Computed properties of Na2K2ZnBi2 (R-3m)

Na2K2ZnBi2 was built from Cs2K2ZnSb2 (R-3m) by replacing Sb by Bi, then replacing Cs by Na.

PBEsol: plane-wave DFT (GPAW), gave the structure
HSE06: hybrid DFT (VASP), relaxed for itself
PET-OMat-S: machine-learned potential, relaxed for itself
PBE0: hybrid DFT (VASP), at the PBEsol geometry

Computing times, on virtual CPUs of a shared Intel Xeon server
Method | k-points | One run
PBEsol (GPAW) | 5×5×5 | 2.9 min on 4 CPUs
PBE0 (VASP) | 3×3×3 | not given
HSE06 (VASP) | 3×3×3 | not given
PET-OMat-S | n/a | under 1 s on 1 CPU
One run is the wall time to compute the 7-atom cell from scratch, at fixed geometry with those k-points, plus any analysis of its bands, orbitals and charges, which differs between methods. Semilocal runs correct the energies, forces and stresses of HSE06 (VASP) for a coarse k-mesh, and a single run's time leaves them out.

A machine-learned potential finds that this structure, once disturbed, distorts and gains at least 41 meV per atom. Spin-orbit coupling is left out of the properties listed below, though the crystal holds Bi. PBE0 is a global hybrid on PBE. PBE0 typically makes a semiconductor's gap 0.5 eV too wide. The HSE06 k-mesh is coarse, which can put its gap about 0.05 eV off.

Property | Method and value
Band gap (eV) | PBEsol gives 0.35, HSE06 gives 0.79, PBE0 gives 1.45
Formation energy (eV/atom) | PBEsol gives −0.269, HSE06 gives −0.366, PET-OMat-S gives −0.290
Volume per atom (Å³) | PBEsol gives 39.07, HSE06 gives 40.91, PET-OMat-S gives 41.51
Harmonic-mean electron mass (m_e) | HSE06 gives 0.164
Harmonic-mean hole mass (m_e) | HSE06 gives 0.80

In PBEsol the gap is direct; the valence edge is mainly Bi p.

At 0 K, PBEsol finds almost no stiffness against one strain.

Trigonal, R-3m (No. 166, hexagonal axes), with a = 5.666 Å, c = 29.510 Å
K 6c (0, 0, 0.2081)
Zn 3a (0, 0, 0)
Bi 6c (0, 0, 0.0858)
Na 6c (0, 0, 0.3877)